Mo3Ni3Ge2Si (P-6)

Mo3Ni3Ge2Si was derived from Ti3Co3Ge2Si (P-6; itself made from TiCoGe by substitution) by replacing Ti by Mo, then replacing Co by Ni.

Method
Structure relaxed by PBEsol in the program GPAW. Also run on that structure: LAK (VASP). Relaxed separately: the machine-learned potential PET-OMat-S.

Computing times, on virtual CPUs of a shared server
Method | k-points | One run
PBEsol (GPAW) | 6×6×9 | 5.4 min on 4 CPUs
LAK (VASP) | 6×6×9 | not given
PET-OMat-S | n/a | under 1 s on 1 CPU
One run is the wall time to compute the 9-atom cell from scratch, at fixed geometry with those k-points, plus any analysis of its bands, orbitals and charges, which differs between methods.

The density of states is a broadened average over interpolated bands, and can be 20% or more from the value at the Fermi level itself. The properties listed below are for a state with no moment on Ni.

Properties
Property | PBEsol | PET-OMat-S | LAK
Formation energy (eV/atom) | −0.340 | −0.256 | n/a
Volume per atom (Å³) | 13.00 | 13.38 | n/a
Bulk modulus (GPa) | n/a | 203 | n/a
Density of states at E_F (states/eV per atom) | 0.85 | n/a | 0.75

It has no band gap in PBEsol, and the states at the Fermi level are mainly Mo d and Ni d.

Stability
At 0 K, PET-OMat-S finds no imaginary vibration in a supercell of 72 atoms.

Structure
The crystal is hexagonal (P-6). Its primitive cell in fractional coordinates:
a, b, c = 5.973, 5.973, 3.787 Å; α, β, γ = 90°, 90°, 120°
Si 0.6667 0.3333 0
Mo 0.5784 0.0087 0.5
Mo 0.4303 0.4216 0.5
Mo 0.9913 0.5697 0.5
Ni 0.2512 0.0075 0
Ni 0.7562 0.7488 0
Ni 0.9925 0.2438 0
Ge 0.3333 0.6667 0
Ge 0 0 0.5